Relaxed structures: MnGaAl

In MnGaAl, every Ga atom was replaced by Si, In or Sn. Each began in the structure of MnGaAl, and the atoms and the lattice relaxed within its symmetry.

MnGaAl (P42/mmc), spin-polarized, relaxed in PBEsol (our DFT code):
{"group": "P4_2/mmc", "cell": {"a": 4.202, "c": 5.234}, "sites": [["Al", "2d", 0, 0.5, 0.5], ["Ga", "2c", 0, 0.5, 0], ["Mn", "2e", 0, 0, 0.25]]}

MnGaAl (P42/mmc), spin-polarized, relaxed in HSE12s (our DFT code) (doubtful):
{"group": "P4_2/mmc", "cell": {"a": 4.528, "c": 5.584}, "sites": [["Al", "2d", 0, 0.5, 0.5], ["Ga", "2c", 0, 0.5, 0], ["Mn", "2e", 0, 0, 0.25]]}

MnGaAl (P42/mmc), spin-polarized, relaxed in HSE06 (our DFT code) (doubtful):
{"group": "P4_2/mmc", "cell": {"a": 4.426, "c": 5.472}, "sites": [["Al", "2d", 0, 0.5, 0.5], ["Ga", "2c", 0, 0.5, 0], ["Mn", "2e", 0, 0, 0.25]]}

MnSiAl (P42/mmc), spin-polarized, relaxed in AM05 (VASP):
{"group": "P4_2/mmc", "cell": {"a": 4.036, "c": 5.199}, "sites": [["Al", "2d", 0, 0.5, 0.5], ["Mn", "2e", 0, 0, 0.25], ["Si", "2c", 0, 0.5, 0]]}

MnSiAl (P42/mmc), spin-polarized, relaxed in r2SCAN (our DFT code) (doubtful):
{"group": "P4_2/mmc", "cell": {"a": 4.134, "c": 5.178}, "sites": [["Al", "2d", 0, 0.5, 0.5], ["Mn", "2e", 0, 0, 0.25], ["Si", "2c", 0, 0.5, 0]]}

MnSiAl (P42/mmc), spin-polarized, relaxed in HSE12s (our DFT code) (doubtful):
{"group": "P4_2/mmc", "cell": {"a": 4.318, "c": 5.522}, "sites": [["Al", "2d", 0, 0.5, 0.5], ["Mn", "2e", 0, 0, 0.25], ["Si", "2c", 0, 0.5, 0]]}

MnSiAl (P42/mmc), spin-polarized, relaxed in HSE06 (our DFT code) (doubtful):
{"group": "P4_2/mmc", "cell": {"a": 4.197, "c": 5.45}, "sites": [["Al", "2d", 0, 0.5, 0.5], ["Mn", "2e", 0, 0, 0.25], ["Si", "2c", 0, 0.5, 0]]}

MnInAl (P42/mmc), spin-polarized, not the ground state, relaxed in AM05 (VASP):
{"group": "P4_2/mmc", "cell": {"a": 4.414, "c": 5.504}, "sites": [["Al", "2d", 0, 0.5, 0.5], ["In", "2c", 0, 0.5, 0], ["Mn", "2e", 0, 0, 0.25]]}

MnInAl (P42/mmc), spin-polarized, not the ground state, relaxed in r2SCAN (our DFT code) (doubtful):
{"group": "P4_2/mmc", "cell": {"a": 4.564, "c": 5.664}, "sites": [["Al", "2d", 0, 0.5, 0.5], ["In", "2c", 0, 0.5, 0], ["Mn", "2e", 0, 0, 0.25]]}

MnInAl (P42/mmc), spin-polarized, not the ground state, relaxed in HSE12s (our DFT code) (doubtful):
{"group": "P4_2/mmc", "cell": {"a": 4.748, "c": 5.891}, "sites": [["Al", "2d", 0, 0.5, 0.5], ["In", "2c", 0, 0.5, 0], ["Mn", "2e", 0, 0, 0.25]]}

MnInAl (P42/mmc), spin-polarized, not the ground state, relaxed in HSE06 (our DFT code) (doubtful):
{"group": "P4_2/mmc", "cell": {"a": 4.686, "c": 5.769}, "sites": [["Al", "2d", 0, 0.5, 0.5], ["In", "2c", 0, 0.5, 0], ["Mn", "2e", 0, 0, 0.25]]}

MnSnAl (P42/mmc), spin-polarized, relaxed in AM05 (VASP):
{"group": "P4_2/mmc", "cell": {"a": 4.354, "c": 5.546}, "sites": [["Al", "2d", 0, 0.5, 0.5], ["Mn", "2e", 0, 0, 0.25], ["Sn", "2c", 0, 0.5, 0]]}

MnSnAl (P42/mmc), spin-polarized, relaxed in r2SCAN (our DFT code) (doubtful):
{"group": "P4_2/mmc", "cell": {"a": 4.482, "c": 5.651}, "sites": [["Al", "2d", 0, 0.5, 0.5], ["Mn", "2e", 0, 0, 0.25], ["Sn", "2c", 0, 0.5, 0]]}

MnSnAl (P42/mmc), spin-polarized, relaxed in HSE12s (our DFT code) (doubtful):
{"group": "P4_2/mmc", "cell": {"a": 4.698, "c": 6.008}, "sites": [["Al", "2d", 0, 0.5, 0.5], ["Mn", "2e", 0, 0, 0.25], ["Sn", "2c", 0, 0.5, 0]]}

MnSnAl (P42/mmc), spin-polarized, relaxed in HSE06 (our DFT code) (doubtful):
{"group": "P4_2/mmc", "cell": {"a": 4.604, "c": 5.928}, "sites": [["Al", "2d", 0, 0.5, 0.5], ["Mn", "2e", 0, 0, 0.25], ["Sn", "2c", 0, 0.5, 0]]}

MnSnAl (P42/mmc), held on the lattice of MnGaAl, spin-polarized, relaxed in PBEsol (our DFT code):
{"group": "P4_2/mmc", "cell": {"a": 4.203, "c": 5.234}, "sites": [["Al", "2d", 0, 0.5, 0.5], ["Mn", "2e", 0, 0, 0.25], ["Sn", "2c", 0, 0.5, 0]]}

MnSnAl (P42/mmc), held on the lattice of MnGaAl, spin-polarized, relaxed in AM05 (VASP):
{"group": "P4_2/mmc", "cell": {"a": 4.197, "c": 5.236}, "sites": [["Al", "2d", 0, 0.5, 0.5], ["Mn", "2e", 0, 0, 0.25], ["Sn", "2c", 0, 0.5, 0]]}

MnSnAl (P42/mmc), held on the lattice of MnGaAl, spin-polarized, relaxed in r2SCAN (our DFT code) (doubtful):
{"group": "P4_2/mmc", "cell": {"a": 4.3, "c": 5.266}, "sites": [["Al", "2d", 0, 0.5, 0.5], ["Mn", "2e", 0, 0, 0.25], ["Sn", "2c", 0, 0.5, 0]]}

MnSnAl (P42/mmc), held on the lattice of MnGaAl, spin-polarized, relaxed in HSE12s (our DFT code) (doubtful):
{"group": "P4_2/mmc", "cell": {"a": 4.528, "c": 5.584}, "sites": [["Al", "2d", 0, 0.5, 0.5], ["Mn", "2e", 0, 0, 0.25], ["Sn", "2c", 0, 0.5, 0]]}

MnSnAl (P42/mmc), held on the lattice of MnGaAl, spin-polarized, relaxed in HSE06 (our DFT code) (doubtful):
{"group": "P4_2/mmc", "cell": {"a": 4.426, "c": 5.474}, "sites": [["Al", "2d", 0, 0.5, 0.5], ["Mn", "2e", 0, 0, 0.25], ["Sn", "2c", 0, 0.5, 0]]}
